Relaxed structures: Ti2CoNiSi2

One point defect at a time was put into Ti2CoNiSi2: Si vacancy (next to 1 Co, 3 Ni and 5 Ti); Ni-on-Ti antisite (site 2 of 2). The perfect cell has 24 atoms. Its lattice was held, and the atoms relaxed.

A neutral Si vacancy (next to 1 Co, 3 Ni and 5 Ti) in Ti2CoNiSi2 (Pmn21), 24-atom cell, relaxed in PBE (VASP):
23
Lattice="-3.6698 6.1509 0 -3.6698 -6.1509 0 3.6698 0 6.9732" pbc="T T T"
Ni -3.67 -3.752 0.441
Ni -3.67 2.428 0.447
Si -3.67 0.127 0.792
Si 0 0.116 0.839
Ti -5.368 -1.665 1.398
Ti -1.972 -1.665 1.398
Ti -1.81 -4.727 2.173
Ti -1.859 1.424 2.173
Si -3.67 3.241 2.693
Co -3.67 -0.662 3.019
Co 0 -0.61 3.018
Ni -1.935 -2.464 3.909
Ni -1.734 3.687 3.909
Si -1.826 -0.118 4.29
Si 1.826 -0.118 4.29
Ti 0 1.712 4.729
Ti -3.67 1.615 4.769
Ti 0 -1.413 5.661
Ti 0 4.77 5.662
Si -1.834 -3.203 6.176
Si -1.836 2.948 6.176
Co -1.836 0.644 6.528
Co 1.836 0.644 6.528

A neutral Ni-on-Ti antisite (site 2 of 2) in Ti2CoNiSi2 (Pmn21), 24-atom cell, relaxed in PBE (VASP):
24
Lattice="-3.6698 6.1509 0 -3.6698 -6.1509 0 3.6698 0 6.9732" pbc="T T T"
Ni -3.667 -3.697 0.434
Ni -3.673 2.454 0.434
Si -3.707 0.189 0.861
Si 0.037 0.189 0.861
Ti -5.505 -1.617 1.324
Ti -1.835 -1.617 1.265
Ti -1.835 1.386 2.208
Ni -1.835 -4.785 2.348
Si -3.639 -3.002 2.635
Si -3.701 3.149 2.635
Co -3.659 -0.691 3.041
Co -0.011 -0.691 3.041
Ni -1.835 -2.455 3.92
Ni -1.835 3.724 3.918
Si 1.835 -0.126 4.237
Si -1.835 -0.136 4.297
Ti -3.663 1.634 4.766
Ti -0.007 1.634 4.766
Ti 0.011 -1.376 5.708
Ti -0.011 4.775 5.708
Si -1.835 2.949 6.116
Si -1.835 -3.188 6.166
Co -1.835 0.643 6.494
Co 1.835 0.655 6.495
